Relaxed structures from a DFT study of Na on Si's site in Si2ON2 (Cmc21)

They can include metastable forms and reference structures, such as a clean host or a free molecule. Learned potentials proposed many of the starting structures, and made any amorphous part.

A periodic cell (N32NaO16Si31, charge -3), relaxed in r2SCAN:
80
Lattice="8.8846 -5.5009 0 -8.8846 -5.5009 0 0 -5.5009 -9.712" pbc="T T T"
Si -3.034 -12.889 -9.699
Si -1.577 -10.171 -9.685
Si -2.826 -7.352 -9.705
O 4.53 -12.335 -9.638
Si 7.207 -10.022 -9.599
O -4.576 -12.436 -9.534
O 0.018 -9.924 -9.445
O -0.425 -14.799 -9.038
N 1.961 -11.767 -8.979
N 2.6 -9.057 -8.991
N 5.955 -8.946 -8.971
N 1.67 -6.482 -8.964
N -2.018 -11.681 -8.943
N 6.982 -11.637 -8.925
N -5.877 -8.897 -8.944
N -2.488 -8.893 -8.933
Si 1.536 -6.361 -7.35
Si 1.597 -11.91 -7.309
Si -1.555 -11.84 -7.293
Si -5.879 -9.121 -7.335
Si 2.826 -9.113 -7.287
Si 5.901 -9.053 -7.262
Si -1.556 -6.266 -7.259
Si -2.828 -9.063 -7.243
O 0.005 -12.197 -7.07
O -4.339 -9.443 -6.806
O 4.373 -9.386 -6.841
O -0.026 -6.553 -6.839
N -6.852 -10.367 -6.582
N 1.923 -10.382 -6.556
N 2.521 -13.135 -6.546
N -2.505 -13.049 -6.524
N -1.852 -10.303 -6.53
N 6.852 -10.285 -6.508
N 2.444 -7.61 -6.542
N -2.474 -7.539 -6.512
Si 1.63 -10.236 -4.85
Si -6.018 -7.508 -4.891
Si 2.883 -7.464 -4.903
Si 1.606 -4.738 -4.928
Si -1.57 -4.649 -4.865
Si -1.512 -10.153 -4.846
Si -2.86 -7.411 -4.844
Si 6.032 -7.386 -4.844
O 0.023 -4.387 -4.685
O 0.057 -9.85 -4.599
O -4.443 -7.157 -4.602
O 4.454 -7.069 -4.643
N 1.899 -11.809 -4.202
N 2.603 -8.979 -4.181
N -1.95 -11.636 -4.076
N -6.369 -9.017 -4.129
N -2.422 -8.901 -4.081
N 6.459 -8.879 -4.082
N 1.941 -6.239 -4.127
N -1.981 -6.14 -4.076
Si 2.895 -9.14 -2.465
Si -7.28 -6.354 -2.48
Si -2.851 -9.077 -2.412
Si 1.594 -6.395 -2.444
Si -1.582 -6.326 -2.405
Si 7.359 -6.289 -2.394
Si 2.867 -3.632 -2.449
Si -2.819 -3.541 -2.412
O 0.016 -12.213 -2.258
O -4.425 -9.448 -2.249
O 4.507 -9.358 -2.22
O -0.008 -6.68 -2.22
N 1.972 -10.368 -1.973
N -6.408 -7.649 -1.715
N 2.535 -7.606 -1.702
N 6.467 -7.556 -1.651
N -2.546 -7.547 -1.652
N 1.949 -4.88 -1.689
N -1.917 -4.805 -1.653
N -1.922 -10.289 -1.621
Na 1.33 -9.98 -0.012
Si 3.003 -7.463 -0.013
Si 1.612 -4.753 -0.001
Si 2.745 -1.943 -0.007

A periodic cell (N32NaO16Si31, charge -1, atomic moments summing to 1.4 μB), relaxed in r2SCAN:
80
Lattice="8.8846 -5.5009 0 -8.8846 -5.5009 0 0 -5.5009 -9.712" pbc="T T T"
Si -2.886 -12.957 -9.68
Si -1.565 -10.208 -9.681
Si -2.85 -7.463 -9.695
O 4.502 -12.473 -9.575
Si 7.307 -10.225 -9.56
O -4.434 -12.513 -9.493
O 0.01 -9.858 -9.455
O -0.157 -15.376 -8.995
N 2.619 -14.371 -8.996
N 1.961 -11.684 -8.997
N 2.541 -8.937 -8.989
N 1.785 -6.406 -8.983
N -1.912 -11.734 -8.938
N -2.53 -8.99 -8.937
N 6.219 -8.989 -8.942
N -1.973 -6.264 -8.894
Si -6 -9.099 -7.372
Si -1.542 -11.871 -7.262
Si 1.606 -11.844 -7.314
Si 2.848 -9.047 -7.291
Si 1.499 -6.285 -7.323
Si -2.879 -9.124 -7.249
Si 5.976 -9.101 -7.249
Si -1.586 -6.356 -7.243
O 0.034 -12.172 -7.047
O -4.437 -9.457 -6.977
O 4.404 -9.363 -6.953
O -0.032 -6.653 -6.906
N 2.54 -13.071 -6.559
N -6.932 -10.307 -6.568
N 1.936 -10.316 -6.566
N 2.461 -7.543 -6.554
N -2.459 -13.105 -6.498
N -1.926 -10.361 -6.504
N 6.856 -10.365 -6.483
N -2.486 -7.624 -6.486
Si 1.608 -10.184 -4.878
Si -5.986 -7.441 -4.889
Si 2.881 -7.411 -4.9
Si 1.589 -4.671 -4.906
Si -1.541 -10.201 -4.832
Si -2.844 -7.464 -4.819
Si 6.039 -7.434 -4.83
Si -1.568 -4.697 -4.846
O 0.032 -9.863 -4.604
O -4.415 -7.134 -4.58
O 4.461 -7.091 -4.638
O 0.009 -4.366 -4.634
N -1.929 -11.696 -4.056
N 1.964 -11.703 -4.146
N -2.445 -8.962 -4.051
N -6.363 -8.947 -4.13
N 2.551 -8.932 -4.146
N 6.416 -8.947 -4.077
N -1.92 -6.21 -4.07
N 1.962 -6.173 -4.128
Si 2.938 -9.071 -2.455
Si 1.626 -6.303 -2.459
Si 2.912 -3.574 -2.46
Si -2.818 -9.134 -2.376
Si -1.544 -6.362 -2.404
Si 7.368 -6.354 -2.381
Si -7.28 -6.332 -2.44
Si -2.814 -3.599 -2.406
O 0.045 -12.234 -2.229
O -4.406 -9.442 -2.189
O 4.499 -9.4 -2.167
O 0.048 -6.702 -2.161
N 1.911 -10.271 -1.874
N -6.308 -7.559 -1.722
N 2.551 -7.54 -1.716
N 1.948 -4.791 -1.699
N -1.873 -10.349 -1.591
N -2.44 -7.614 -1.631
N 6.464 -7.614 -1.64
N -1.911 -4.859 -1.649
Na 0.576 -8.656 -0.8
Si 2.956 -7.421 -0.02
Si 1.588 -4.67 -0.017
Si 2.893 -1.903 -0.042

A periodic cell (N32NaO16Si31, charge +1), relaxed in r2SCAN:
80
Lattice="8.8846 -5.5009 0 -8.8846 -5.5009 0 0 -5.5009 -9.712" pbc="T T T"
Si -3.014 -12.925 -9.677
Si 1.601 -10.292 -9.676
Si -1.555 -10.21 -9.697
Si 7.316 -10.158 -9.681
O 4.497 -12.657 -9.497
Si 2.741 -7.501 -9.452
O -0.073 -15.271 -9.376
O -4.568 -12.535 -9.375
O 0.032 -9.999 -9.397
N -6.242 -9.123 -9.176
N -2.618 -14.434 -8.951
N 1.934 -11.864 -8.957
N -1.992 -11.716 -8.954
N 6.914 -11.682 -8.957
N -2.426 -8.942 -8.961
N 2.571 -9.14 -8.879
Si 1.674 -6.549 -7.445
Si 1.556 -11.963 -7.258
Si -1.623 -11.859 -7.268
Si -5.994 -9.228 -7.339
Si -2.812 -9.078 -7.295
Si 6.017 -9.13 -7.266
Si -1.499 -6.346 -7.329
O -4.404 -9.396 -7.153
Si 2.916 -9.261 -7.198
O 0.073 -6.749 -7.219
O -0.038 -12.233 -7.12
O 4.482 -9.552 -6.919
N -6.834 -10.512 -6.626
N -2.533 -13.097 -6.514
N 1.978 -10.503 -6.456
N -1.943 -10.344 -6.514
N 7.009 -10.347 -6.549
N -6.453 -7.744 -6.535
N 2.506 -7.746 -6.489
N -2.422 -7.587 -6.532
Si 2.882 -7.51 -4.85
Si -2.851 -7.44 -4.877
Si 1.623 -4.767 -4.933
Si -1.527 -4.706 -4.883
Si 1.583 -10.276 -4.792
Si -1.574 -10.186 -4.836
Si -6.019 -7.506 -4.836
Si 6.031 -7.452 -4.834
O -4.445 -7.151 -4.694
O 0.06 -4.43 -4.688
O 0.017 -9.913 -4.596
O 4.447 -7.19 -4.553
N -1.944 -11.694 -4.085
N -6.408 -8.999 -4.072
N 2.505 -9.017 -4.06
N 6.476 -8.951 -4.102
N -2.495 -8.937 -4.082
N 1.952 -6.254 -4.126
N -1.947 -6.196 -4.098
N 2.011 -11.737 -3.957
Si 1.559 -6.346 -2.472
Si -2.915 -9.066 -2.409
Si 3 -9.034 -2.444
Si -1.599 -6.346 -2.43
Si 7.313 -6.261 -2.405
Si -2.75 -3.571 -2.434
Si 2.804 -3.585 -2.363
Si -7.277 -6.339 -2.267
O 4.546 -9.361 -2.177
O -4.497 -9.329 -2.161
O -0.009 -6.729 -2.16
O 0.021 -11.908 -2.108
N 2.514 -7.569 -1.712
N 6.486 -7.577 -1.673
N -1.875 -4.829 -1.666
N -2.029 -10.301 -1.648
N -2.548 -7.547 -1.635
N 1.927 -4.881 -1.648
N -6.523 -7.628 -1.465
N 2.221 -10.283 -1.441
Si 2.965 -7.452 -0.084
N -6.659 -4.696 -0.119
Na -0.051 -7.669 -0.017
Si -2.79 -1.938 -0.01

A periodic cell (N32NaO16Si31, charge +3), relaxed in r2SCAN:
80
Lattice="8.8846 -5.5009 0 -8.8846 -5.5009 0 0 -5.5009 -9.712" pbc="T T T"
Si -2.845 -13.023 -9.691
Si 7.364 -10.212 -9.669
Si 1.554 -10.146 -9.672
Si -2.84 -7.509 -9.67
Si -1.567 -10.285 -9.645
N -6.467 -10.191 -9.6
O -0.024 -15.27 -9.508
O -4.412 -12.601 -9.55
O 4.451 -12.733 -9.417
O -0.01 -9.91 -9.392
N 6.939 -11.754 -8.958
N 1.957 -11.711 -8.977
N 2.408 -8.801 -8.952
N -1.923 -11.8 -8.911
N -6.611 -11.339 -8.933
N -6.31 -9.074 -8.942
N -2.503 -9.035 -8.938
N 6.271 -9.041 -8.937
Si 1.519 -11.796 -7.295
Si 5.923 -9.166 -7.271
Si -2.803 -9.141 -7.26
Si 2.802 -9.006 -7.285
Si -1.543 -6.357 -7.31
Si 1.612 -6.099 -7.29
Si -1.6 -11.944 -7.233
Si -5.945 -9.023 -7.192
O 0.082 -6.542 -7.172
O -0.008 -12.254 -6.978
O -4.402 -9.395 -6.973
O 4.334 -9.429 -6.986
N 2.578 -12.974 -6.575
N 1.807 -10.233 -6.555
N 2.544 -7.403 -6.594
N -1.938 -10.416 -6.505
N 6.869 -10.395 -6.508
N -2.355 -7.653 -6.513
N 6.263 -7.639 -6.468
N -6.932 -10.165 -6.427
Si 1.492 -10.135 -4.86
Si -2.762 -7.497 -4.859
Si -5.893 -7.271 -4.939
Si 2.7 -7.31 -4.931
Si -1.613 -4.747 -4.856
Si -1.634 -10.278 -4.836
Si 5.964 -7.554 -4.787
Si 1.484 -4.517 -4.796
O -4.344 -7.154 -4.631
O -0.075 -4.287 -4.587
O -0.067 -9.992 -4.46
O 4.283 -7.437 -4.197
N -2.103 -11.755 -4.075
N 2.038 -11.594 -4.144
N -2.488 -9.002 -4.093
N 6.371 -9.037 -4.056
N 2.3 -8.804 -4.136
N -1.866 -6.262 -4.079
N 1.989 -6.006 -4.08
N -6.65 -8.631 -3.936
Si 3.438 -8.492 -2.902
Si -7.44 -7.101 -2.919
O -0.032 -12.333 -2.417
Si -2.833 -9.166 -2.425
Si -1.536 -6.424 -2.405
Si 7.249 -6.419 -2.428
Si 1.591 -6.261 -2.415
Si -2.773 -3.701 -2.375
O -4.428 -9.494 -2.256
Si 2.925 -3.585 -2.337
O 4.473 -9.494 -2.246
O 0.068 -6.768 -2.185
Na 0.39 -9.128 -1.86
N 2.618 -7.517 -1.751
N -1.912 -10.408 -1.681
N -2.425 -7.682 -1.651
N -6.383 -7.547 -1.671
N 6.379 -7.67 -1.642
N -1.892 -4.935 -1.622
N 1.916 -4.773 -1.64
Si 2.902 -7.439 -0.043
Si 2.903 -1.833 -0.036

A periodic cell (N32NaO16Si31, charge -2, atomic moments summing to 0.7 μB), relaxed in r2SCAN:
80
Lattice="8.8846 -5.5009 0 -8.8846 -5.5009 0 0 -5.5009 -9.712" pbc="T T T"
Si -2.923 -12.945 -9.683
Si -1.571 -10.202 -9.682
Si -2.856 -7.445 -9.7
O 4.512 -12.411 -9.613
O -4.467 -12.491 -9.507
Si 7.291 -10.204 -9.548
O 0.009 -9.868 -9.457
N 2.726 -14.38 -8.991
N 1.967 -11.688 -8.993
N 2.546 -8.947 -8.998
N 1.737 -6.436 -8.998
O -0.215 -15.327 -8.917
N -1.933 -11.728 -8.938
N -2.53 -8.975 -8.934
N 6.167 -8.982 -8.946
N -1.968 -6.257 -8.892
Si -5.97 -9.069 -7.385
Si -1.539 -11.865 -7.267
Si 1.616 -11.847 -7.311
Si 2.833 -9.045 -7.296
Si 1.502 -6.264 -7.343
Si -2.872 -9.115 -7.242
Si 5.957 -9.091 -7.248
Si -1.58 -6.341 -7.241
O 0.034 -12.172 -7.06
O -4.416 -9.44 -6.919
O 4.39 -9.351 -6.933
O -0.03 -6.617 -6.885
N -6.91 -10.297 -6.58
N 1.928 -10.313 -6.563
N 2.458 -7.535 -6.568
N -2.458 -13.097 -6.501
N 2.546 -13.065 -6.549
N -1.913 -10.354 -6.506
N 6.837 -10.357 -6.48
N -2.47 -7.616 -6.481
Si 1.621 -10.196 -4.862
Si -5.992 -7.453 -4.889
Si 2.88 -7.423 -4.909
Si 1.599 -4.684 -4.921
Si -1.53 -10.196 -4.831
Si -2.842 -7.459 -4.816
Si 6.039 -7.426 -4.83
Si -1.568 -4.691 -4.848
O 4.462 -7.084 -4.653
O 0.014 -4.373 -4.655
O 0.039 -9.861 -4.61
O -4.414 -7.144 -4.578
N 1.949 -11.735 -4.171
N 2.565 -8.935 -4.158
N -1.935 -11.686 -4.054
N -6.356 -8.967 -4.136
N 6.428 -8.936 -4.076
N -1.924 -6.201 -4.064
N 1.959 -6.186 -4.131
N -2.435 -8.956 -4.049
Si -7.274 -6.302 -2.455
Si 1.632 -6.334 -2.456
Si 2.903 -3.589 -2.464
Si -2.819 -9.133 -2.375
Si 2.896 -9.127 -2.442
Si -1.545 -6.361 -2.398
Si 7.382 -6.352 -2.379
Si -2.826 -3.593 -2.408
O -4.406 -9.454 -2.199
O 4.492 -9.397 -2.196
O -8.837 -6.753 -2.25
O 0.043 -6.713 -2.161
N 1.911 -10.309 -1.852
N -6.329 -7.579 -1.746
N 2.553 -7.563 -1.713
N 1.947 -4.813 -1.703
N -1.868 -10.344 -1.587
N -2.459 -7.607 -1.631
N 6.469 -7.612 -1.642
N -1.915 -4.853 -1.65
Na 0.693 -8.757 -0.712
Si 2.857 -1.896 -0.067
Si 2.974 -7.44 -0.003
Si 1.594 -4.683 -0.019

A periodic cell (N32NaO16Si31, atomic moments summing to 0.7 μB), relaxed in r2SCAN:
80
Lattice="8.8846 -5.5009 0 -8.8846 -5.5009 0 0 -5.5009 -9.712" pbc="T T T"
Na 0.02 -13.21 -9.686
Si -3.017 -12.934 -9.677
Si 1.613 -10.276 -9.674
Si -1.553 -10.217 -9.697
Si 7.293 -10.167 -9.676
O 4.486 -12.635 -9.495
Si 2.73 -7.417 -9.457
O -4.556 -12.521 -9.369
O 0.032 -9.999 -9.4
O -0.116 -15.293 -9.343
N -6.229 -9.113 -9.135
N 1.945 -11.848 -8.96
N -1.974 -11.734 -8.957
N 6.896 -11.697 -8.952
N -2.44 -8.956 -8.96
N 6.221 -8.952 -8.955
N 2.556 -9.093 -8.887
Si -5.978 -9.223 -7.37
Si 1.669 -6.526 -7.433
Si 1.57 -11.955 -7.268
Si -1.611 -11.868 -7.271
Si -2.813 -9.087 -7.288
Si 5.996 -9.134 -7.269
Si -1.507 -6.348 -7.33
Si 2.898 -9.234 -7.211
O 0.065 -6.73 -7.205
O -0.027 -12.245 -7.128
O -4.39 -9.401 -7.08
O 4.461 -9.532 -6.903
N -6.821 -10.498 -6.616
N -2.525 -13.105 -6.517
N 1.965 -10.483 -6.475
N -1.928 -10.352 -6.517
N 6.982 -10.355 -6.545
N -6.436 -7.732 -6.546
N 2.49 -7.733 -6.479
N -2.413 -7.596 -6.523
Si -2.85 -7.443 -4.872
Si 1.635 -4.76 -4.929
Si -1.526 -4.709 -4.885
Si 1.585 -10.269 -4.805
Si -1.571 -10.193 -4.837
Si -6.022 -7.498 -4.848
Si 2.877 -7.51 -4.843
Si 6.032 -7.456 -4.837
O -4.442 -7.147 -4.691
O 0.061 -4.432 -4.705
O 0.015 -9.907 -4.601
O 4.449 -7.188 -4.571
N -1.954 -11.696 -4.086
N -6.412 -8.984 -4.068
N 2.506 -9.014 -4.069
N 6.483 -8.952 -4.103
N -2.494 -8.943 -4.083
N -1.938 -6.2 -4.092
N 1.959 -6.247 -4.115
N 1.997 -11.737 -3.991
Si 1.583 -6.346 -2.453
Si -2.918 -9.071 -2.408
Si 2.972 -9.071 -2.433
Si -1.586 -6.352 -2.42
Si 7.312 -6.276 -2.404
Si -2.764 -3.575 -2.434
Si 2.793 -3.552 -2.352
Si -7.278 -6.285 -2.282
O 0.012 -11.966 -2.152
O 4.543 -9.359 -2.199
O -4.503 -9.302 -2.163
O 0.003 -6.722 -2.149
N -2.042 -10.316 -1.651
N 2.534 -7.569 -1.712
N 6.474 -7.584 -1.668
N -1.878 -4.832 -1.666
N -2.541 -7.556 -1.635
N 1.932 -4.864 -1.647
N 2.167 -10.284 -1.519
N -6.531 -7.592 -1.47
Si 2.952 -7.504 -0.065
N -6.491 -4.821 -0.127
Si -2.816 -1.945 -0.007

A periodic cell (N32NaO16Si31, atomic moments summing to 2.1 μB), relaxed in r2SCAN:
80
Lattice="8.8846 -5.5009 0 -8.8846 -5.5009 0 0 -5.5009 -9.712" pbc="T T T"
Si -2.879 -12.932 -9.675
Si -1.551 -10.185 -9.672
Si 1.594 -10.201 -9.707
Si -2.828 -7.424 -9.679
Si 7.361 -10.152 -9.585
O 4.479 -12.575 -9.494
O -4.441 -12.526 -9.494
O 0.027 -9.868 -9.449
O -0.07 -15.137 -9.208
N 1.94 -11.732 -8.969
N -6.112 -8.983 -8.99
N 2.553 -8.973 -8.967
N 1.768 -6.449 -8.981
N -1.928 -11.7 -8.927
N 6.953 -11.694 -8.909
N 6.248 -8.962 -8.936
N -2.473 -8.939 -8.923
Si 1.59 -11.863 -7.28
Si -1.549 -11.848 -7.254
Si -5.984 -9.118 -7.285
Si 2.859 -9.08 -7.267
Si 1.528 -6.336 -7.303
Si -2.844 -9.091 -7.248
Si 5.982 -9.079 -7.249
Si -1.573 -6.323 -7.24
O 0.02 -12.176 -7.017
O -4.412 -9.44 -7.003
O 4.417 -9.394 -6.952
O -0.02 -6.652 -6.923
N -6.926 -10.341 -6.555
N -2.484 -13.075 -6.498
N 2.516 -13.104 -6.528
N -1.908 -10.328 -6.497
N 1.94 -10.342 -6.533
N 6.902 -10.322 -6.493
N -2.494 -7.58 -6.495
N 2.473 -7.576 -6.524
Si -5.994 -7.456 -4.86
Si 2.893 -7.434 -4.876
Si 1.585 -4.694 -4.882
Si -1.538 -10.177 -4.825
Si 1.604 -10.2 -4.848
Si -2.854 -7.432 -4.824
Si 6.038 -7.414 -4.825
Si -1.566 -4.668 -4.84
O 0.036 -9.843 -4.561
O -4.429 -7.124 -4.577
O 4.46 -7.093 -4.601
O 0.016 -4.366 -4.616
N -1.932 -11.672 -4.057
N 1.931 -11.736 -4.124
N -6.352 -8.975 -4.116
N 2.562 -8.955 -4.12
N -2.449 -8.931 -4.057
N 6.424 -8.919 -4.064
N -1.945 -6.175 -4.071
N 1.964 -6.197 -4.114
Si 1.613 -6.319 -2.45
Si -2.825 -9.107 -2.385
Si 2.953 -9.099 -2.443
Si -7.307 -6.401 -2.429
Si -1.57 -6.317 -2.409
Si 7.354 -6.332 -2.385
Si -2.812 -3.566 -2.393
Si 2.92 -3.612 -2.446
O -4.396 -9.455 -2.171
O 0.025 -6.664 -2.197
O 0.019 -1.256 -2.196
O 4.505 -9.397 -2.14
N 1.911 -10.324 -1.918
N -6.326 -7.608 -1.706
N 2.49 -7.595 -1.682
N 1.977 -4.835 -1.671
N -1.844 -10.307 -1.614
N -2.44 -7.59 -1.632
N 6.423 -7.564 -1.636
N -1.905 -4.82 -1.638
Na 0.239 -8.785 -1.463
Si 2.916 -7.432 -0.013
Si 2.898 -1.947 -0.03

A periodic cell (N32NaO16Si31, charge +2, atomic moments summing to 0.7 μB), relaxed in r2SCAN:
80
Lattice="8.8846 -5.5009 0 -8.8846 -5.5009 0 0 -5.5009 -9.712" pbc="T T T"
Si -2.98 -12.92 -9.698
Si 1.6 -10.287 -9.683
Si -1.546 -10.217 -9.708
Na -0.029 -13.108 -9.65
O 4.505 -12.683 -9.468
Si 2.789 -7.512 -9.496
O -0.11 -15.229 -9.369
O -4.537 -12.559 -9.371
O 0.037 -10.009 -9.397
N -6.287 -9.119 -9.16
N -2.578 -14.438 -8.955
N 1.954 -11.848 -8.953
N -1.977 -11.724 -8.958
N 6.925 -11.696 -8.974
N -2.414 -8.954 -8.968
N 2.553 -9.109 -8.88
Si 1.683 -6.523 -7.399
Si -1.615 -11.861 -7.268
Si 1.568 -11.946 -7.253
Si -5.992 -9.214 -7.313
Si -2.807 -9.089 -7.303
Si 6.035 -9.138 -7.257
O 0.087 -6.75 -7.276
Si -1.499 -6.361 -7.336
O -4.405 -9.401 -7.177
Si 2.922 -9.25 -7.199
O -0.026 -12.239 -7.147
O 4.49 -9.552 -6.962
N -6.84 -10.496 -6.607
N 7.025 -10.36 -6.556
N -2.519 -13.107 -6.518
N 1.98 -10.482 -6.455
N -1.94 -10.351 -6.518
N -6.444 -7.729 -6.528
N 2.524 -7.729 -6.489
N -2.414 -7.598 -6.539
Si -2.844 -7.443 -4.882
Si -1.52 -4.714 -4.882
Si 1.621 -4.749 -4.909
Si 1.581 -10.263 -4.79
Si -1.571 -10.193 -4.841
Si -6.007 -7.488 -4.83
Si 2.895 -7.495 -4.837
Si 6.039 -7.46 -4.837
O -4.434 -7.13 -4.694
O 0.06 -4.405 -4.679
O 0.016 -9.902 -4.59
O 4.458 -7.177 -4.551
N -1.925 -11.708 -4.095
N -6.393 -8.986 -4.071
N 2.51 -9.007 -4.057
N 6.457 -8.97 -4.112
N -2.505 -8.948 -4.095
N -1.917 -6.212 -4.105
N 1.952 -6.247 -4.122
N 2.005 -11.726 -3.954
Si 1.567 -6.347 -2.465
Si -2.914 -9.069 -2.425
Si 3.012 -9.037 -2.442
Si -1.577 -6.356 -2.435
Si 7.306 -6.287 -2.417
Si -2.759 -3.593 -2.441
Si 2.818 -3.588 -2.371
Si -7.296 -6.349 -2.277
O 4.541 -9.409 -2.158
O 0.011 -11.934 -2.08
O -4.489 -9.329 -2.141
O 0.008 -6.738 -2.14
N -2.03 -10.315 -1.669
N 2.533 -7.571 -1.708
N 6.463 -7.59 -1.685
N -1.864 -4.838 -1.676
N -2.533 -7.557 -1.649
N 1.938 -4.877 -1.648
N -6.5 -7.617 -1.482
N 2.177 -10.272 -1.419
Si 2.976 -7.44 -0.08
N -6.743 -4.651 -0.114
Si 7.279 -4.686 -0.003
Si -2.789 -1.961 -0.018

A periodic cell (N32NaO16Si31, atomic moments summing to 2.2 μB), relaxed in r2SCAN:
80
Lattice="8.8846 -5.5009 0 -8.8846 -5.5009 0 0 -5.5009 -9.712" pbc="T T T"
Si -2.828 -12.998 -9.707
Si -1.629 -10.17 -9.709
Si 1.508 -10.184 -9.702
Si 2.848 -7.517 -9.701
O -4.427 -12.711 -9.491
O 4.414 -12.493 -9.509
O -0.065 -9.816 -9.48
O 0.15 -15.429 -9.432
N -1.996 -11.684 -8.951
N 6.946 -11.704 -8.96
N -2.625 -8.955 -8.969
N -2.408 -14.472 -8.947
N -6.74 -11.715 -8.884
N 1.856 -11.687 -8.929
N 2.469 -9 -8.934
N -6.126 -8.848 -8.903
Si -1.607 -11.834 -7.273
Si -2.904 -9.076 -7.26
Si 2.848 -9.08 -7.26
Si 6.02 -9.098 -7.292
Si -1.585 -6.333 -7.29
Si 1.542 -6.289 -7.31
Si 1.535 -11.818 -7.243
Si -6.056 -9.065 -7.212
O 4.435 -9.391 -7.073
O -0.017 -6.661 -7.056
O -0.039 -12.141 -7.008
O -4.472 -9.416 -6.971
N -2.526 -13.081 -6.528
N 2.453 -13.052 -6.478
N -6.997 -10.299 -6.507
N -1.973 -10.32 -6.527
N 1.934 -10.318 -6.49
N 6.911 -10.339 -6.512
N -2.517 -7.571 -6.522
N 2.468 -7.555 -6.529
Si 2.832 -7.402 -4.858
Si 5.973 -7.426 -4.859
Si -1.597 -10.185 -4.848
Si 1.551 -10.174 -4.817
Si -6.044 -7.421 -4.811
Si -2.896 -7.435 -4.845
Si -1.616 -4.68 -4.846
Si 1.522 -4.66 -4.838
O -0.028 -9.863 -4.599
O -4.466 -7.107 -4.588
O 4.407 -7.077 -4.614
O -0.05 -4.334 -4.578
N -1.977 -11.696 -4.102
N 1.922 -11.685 -4.056
N -6.417 -8.94 -4.079
N -2.525 -8.947 -4.096
N 2.462 -8.905 -4.098
N 6.321 -8.945 -4.1
N -1.981 -6.189 -4.091
N 1.9 -6.172 -4.091
Si -2.875 -9.117 -2.415
Si 2.772 -9.042 -2.411
Si -7.371 -6.357 -2.373
Si -1.625 -6.334 -2.422
Si 1.518 -6.311 -2.425
Si 7.288 -6.343 -2.428
Si -2.931 -3.564 -2.432
Si 2.852 -3.601 -2.414
O -4.456 -9.429 -2.174
O 8.839 -6.74 -2.188
O -0.053 -6.604 -2.164
O 4.372 -9.364 -2.136
N 1.978 -10.369 -1.736
N -1.925 -10.337 -1.665
N -6.418 -7.604 -1.651
N -2.505 -7.599 -1.671
N 6.347 -7.575 -1.673
N 2.421 -7.547 -1.655
N -2.057 -4.837 -1.655
N 1.907 -4.822 -1.656
Na -4.812 -4.97 -0.115
Si 2.831 -7.351 -0.003
Si 7.472 -4.704 0
Si -2.904 -1.889 -0.004

A periodic cell (N32NaO16Si31, atomic moments summing to 2.2 μB), relaxed in r2SCAN:
80
Lattice="8.8846 -5.5009 0 -8.8846 -5.5009 0 0 -5.5009 -9.712" pbc="T T T"
Si 2.917 -12.96 -9.707
Si -2.895 -12.929 -9.691
Si -1.559 -10.218 -9.683
Si -2.864 -7.493 -9.695
Si 7.204 -10.246 -9.608
O 4.477 -12.563 -9.506
O -4.449 -12.534 -9.478
O 0.011 -9.875 -9.451
O -0.346 -15.111 -8.975
N 2.534 -14.43 -8.988
N 1.951 -11.705 -8.98
N 2.509 -8.937 -8.968
N 1.822 -6.315 -8.987
N -1.916 -11.742 -8.933
N -2.511 -9 -8.934
N 6.206 -8.982 -8.931
N -1.963 -6.27 -8.913
Si -6.023 -9.105 -7.353
Si -1.551 -11.874 -7.254
Si 1.591 -11.859 -7.296
Si -2.886 -9.134 -7.255
Si 2.836 -9.07 -7.275
Si 1.54 -6.307 -7.294
Si 5.968 -9.113 -7.215
Si -1.586 -6.375 -7.244
O 0.019 -12.186 -7.033
O -4.452 -9.454 -7.017
O 4.398 -9.405 -6.974
O -0.016 -6.674 -6.988
N -2.475 -13.112 -6.496
N 2.52 -13.088 -6.54
N -1.942 -10.368 -6.501
N 6.879 -10.375 -6.49
N -6.934 -10.323 -6.546
N 1.922 -10.332 -6.549
N -2.492 -7.631 -6.494
N 2.478 -7.563 -6.531
Si 1.589 -10.196 -4.864
Si -5.998 -7.448 -4.873
Si 2.881 -7.427 -4.873
Si 1.589 -4.681 -4.881
Si -1.553 -10.207 -4.833
Si -2.859 -7.464 -4.826
Si 6.03 -7.447 -4.823
Si -1.565 -4.706 -4.84
O 0.016 -9.863 -4.587
O -4.427 -7.127 -4.583
O 4.456 -7.11 -4.611
O 0.009 -4.374 -4.623
N -1.934 -11.707 -4.062
N 1.939 -11.717 -4.129
N -6.363 -8.957 -4.11
N -2.468 -8.968 -4.061
N 2.536 -8.95 -4.127
N 6.405 -8.963 -4.076
N -1.922 -6.221 -4.075
N 1.962 -6.185 -4.112
Si -2.837 -9.126 -2.394
Si 2.933 -9.087 -2.445
Si -7.305 -6.36 -2.433
Si -1.544 -6.362 -2.411
Si 7.345 -6.377 -2.393
Si 1.628 -6.316 -2.446
Si -2.834 -3.618 -2.406
Si 2.902 -3.585 -2.441
O -4.413 -9.433 -2.158
O 4.483 -9.442 -2.152
O -8.864 -6.745 -2.196
O 0.045 -6.703 -2.163
N 1.878 -10.285 -1.872
N -6.334 -7.572 -1.696
N 2.54 -7.563 -1.694
N 1.954 -4.811 -1.682
N -1.89 -10.356 -1.614
N -2.435 -7.621 -1.629
N 6.424 -7.62 -1.646
N -1.915 -4.865 -1.649
Na 0.489 -8.641 -0.943
Si 1.584 -4.689 -0.005
Si 2.879 -1.921 -0.023
